Monoclinic MnTe2S6 from first principles

The starting structure is a calculated one from the Alexandria database (agm005689925).

Method
Our DFT code relaxed the cell in r2SCAN+rVV10, with our DFT code's soft PAW datasets, plane waves to 500 eV, Gaussian smearing of 0.02 eV. A copy was also relaxed with rVV10 (our DFT code).

Computing times, on virtual CPUs of a shared Intel Xeon server
Method | k-points | One run
r2SCAN+rVV10 (our DFT code) | 8×8×3 | 1.9 min on 4 CPUs
r2SCAN+rVV10 (VASP) | 8×8×3 | not given
rVV10 (our DFT code) | 8×8×3 | 2.8 min on 2 CPUs
r2SCAN (our DFT code) | 8×8×3 | 3.2 min on 1 CPU
HSE06 (our DFT code) | 4×4×2 | 2.7 min on 2 CPUs
HSEsol (our DFT code) | 4×4×2 | 2.9 min on 2 CPUs
PBEsol+DMFT (w2dynamics) | 10×10×10 | not given
One run is the wall time to compute the 9-atom cell from scratch, at fixed geometry with those k-points, plus any analysis of its bands, orbitals and charges, which differs between methods. DMFT's k-points and times are for primitive cells, which can have fewer atoms, and one run covers its bands and all the iterations of its loop.

Spin-orbit coupling is left out of the properties listed below, though the crystal holds Te. The formation energy's elemental references include antiferromagnetic fcc Mn and the S8 molecule. Bulk MnTe2S6 was computed with parallel spins. At its relaxed geometry under rVV10, the lower of two antiparallel starts ends within 15 meV per magnetic atom, so the true order is left open. A review of the runs doubts the band gap from r2SCAN+rVV10 (our DFT code), as a threshold in the analysis may have set a very small gap to zero, or decided whether a gap counts as direct.

Structure
data_MnTe2S6
_symmetry_space_group_name_H-M 'C2/m'
_symmetry_Int_Tables_number 12
_cell_length_a 11.755
_cell_length_b 3.62
_cell_length_c 10.654
_cell_angle_alpha 90
_cell_angle_beta 114.3
_cell_angle_gamma 90
loop_
_atom_site_label
_atom_site_fract_x
_atom_site_fract_y
_atom_site_fract_z
S1 0.0252 0 0.7969
S2 0.3274 0 0.3898
S3 0.6478 0 0.08
Mn1 0 0 0
Te1 0.6559 0 0.3191

Mn has 6 S at 2.30 to 2.41 Å; Te has 6 S at 2.51 to 3.03 Å.

Stability
At 0 K, rVV10 finds no imaginary vibration at the zone centre.

Properties
Band gap (eV): r2SCAN+rVV10 gives 0.00, rVV10 gives 0.11
Formation energy (eV/atom): r2SCAN+rVV10 gives −0.268, rVV10 gives −0.230
Spin moment per atom (μB): r2SCAN+rVV10 gives 0.33, rVV10 gives 0.33
Volume per atom (Å³): r2SCAN+rVV10 gives 22.96, rVV10 gives 23.32
Bulk modulus (GPa): rVV10 gives 33
Shear modulus (GPa): rVV10 gives 13

It has no band gap in r2SCAN+rVV10. Dynamical mean-field theory (PBEsol+DMFT in w2dynamics; U = 6 eV and J = 0.76 eV on Mn d; a static U of 3 eV on S p and 2 eV on Te p) describes the paramagnet at 600 K. Such results depend on U and J, and a gap is typically 0.6 eV off. The paramagnet is an insulator, whose states are 12% Mn d just below the gap and 40% just above. It has a gap of about 0.4 eV and unscreened d moments of up to 3.2 μB.